Monoclinic Cd7HgSe8 from first principles

Cd7HgSe8 was built from Cd7HgTe8 (Cm; itself made from CdTe by substitution) by replacing Te by Se.

How was it computed?
We optimised the atoms and lattice with plane-wave PBEsol in VASP, keeping the symmetry. We then ran the hybrid HSE06@PBE (GPAW) on the result. For comparison we relaxed it with the machine-learned potential SevenNet-0.

Computing times, on virtual CPUs of a shared server
Method | k-points | One run
PBEsol (VASP) | 3×3×3 | not given
GLLB-SC (GPAW) | 3×3×3 | 87 s on 6 CPUs
HSE06@PBE (GPAW) | 2×2×2 | 3.4 min on 4 CPUs
SevenNet-0 | n/a | under 1 s on 1 CPU
One run is the wall time to compute the 16-atom cell from scratch, at fixed geometry with those k-points, plus any analysis of its bands, orbitals and charges, which differs between methods.

Spin-orbit coupling is left out of the properties listed below, though the crystal holds Hg.

Where are the atoms?
Monoclinic, Cm (No. 8), with a = 14.085 Å, b = 8.625 Å, c = 7.469 Å, β = 90.0°
Cd 4b (0.4995, 0.249, 0.834), 2a (0.2499, 0, 0.666), 2a (0.0003, 0, 0.333), 4b (0.2501, 0.250, 0.167), 2a (0.4993, 0, 0.334)
Se 4b (0.1872, 0.249, 0.834), 2a (0.4375, 0, 0.667), 2a (0.1879, 0, 0.333), 4b (0.4376, 0.250, 0.167), 2a (0.9390, 0, 0.666), 2a (0.6870, 0, 0.331)
Hg 2a (0.7501, 0, 0.666)

Cd has 4 Se at 2.64 Å; Hg has 4 Se at 2.66 Å.

What is known of its stability?
At 0 K, SevenNet-0 finds no imaginary vibration at the zone centre.

What does the calculation predict?
Property | Method and value
Band gap (eV) | PBEsol gives 0.31, HSE06@PBE gives 1.22
Formation energy (eV/atom) | PBEsol gives −0.510, SevenNet-0 gives −0.576
Volume per atom (Å³) | PBEsol gives 28.35, SevenNet-0 gives 30.11
Bulk modulus (GPa) | SevenNet-0 gives 44
Harmonic-mean electron mass (m_e) | PBEsol gives 0.035
Harmonic-mean hole mass (m_e) | PBEsol gives 0.11

In PBEsol the gap is direct; the valence edge is mainly Se p; the conduction edge is mainly Cd s and Se s.